Computed properties of In3Al4P4As3 (R3m)

The starting structure is that of AlP (F-43m), with 3/7 of the Al replaced by In and 3/7 of the P replaced by As in one ordered arrangement.

Method
We optimised the atoms and lattice with plane-wave PBE in VASP, keeping the symmetry. For comparison we relaxed it with the machine-learned potential MACE-MPA-0 and r2SCAN+D3(BJ) (VASP).

Computing times, on virtual CPUs of a shared server
Method | k-points | One run
PBE (VASP) | 8×8×8 | 2.9 min on 6 CPUs
r2SCAN+D3(BJ) (VASP) | 8×8×8 | 11 min on 16 CPUs
MACE-MPA-0 | n/a | under 1 s on 1 CPU
One run is the wall time to compute the 14-atom cell from scratch, at fixed geometry with those k-points, plus any analysis of its bands, orbitals and charges, which differs between methods.

The formation energy's elemental references include orthorhombic P.

Properties
Property | PBE | MACE-MPA-0 | r2SCAN+D3(BJ)
Band gap (eV) | 0.77 | n/a | 1.24
Formation energy (eV/atom) | −0.382 | −0.377 | −0.497
Volume per atom (Å³) | 24.29 | 24.15 | 23.34
Bulk modulus (GPa) | n/a | 75 | n/a

In PBE the gap is direct; the valence edge is mainly As p; the conduction edge is mainly P s, Al s and In s.

Stability
At 0 K, MACE-MPA-0 finds no imaginary vibration in a supercell of 56 atoms.

Structure
The crystal is trigonal (R3m). Its primitive cell in fractional coordinates:
a, b, c = 4.088, 4.088, 23.616 Å; α, β, γ = 94.97°, 90°, 120°
Al 0.9991 0.9982 0.9973
Al 0.429 0.8581 0.2871
Al 0.8589 0.7178 0.5767
Al 0.2857 0.5714 0.8571
P 0.6757 0.3514 0.0272
P 0.1056 0.2111 0.3167
P 0.5355 0.0709 0.6064
P 0.2521 0.5041 0.7562
As 0.3941 0.7881 0.1822
As 0.8239 0.6479 0.4718
As 0.9639 0.9277 0.8916
In 0.7123 0.4246 0.1369
In 0.1422 0.2844 0.4265
In 0.5721 0.1443 0.7164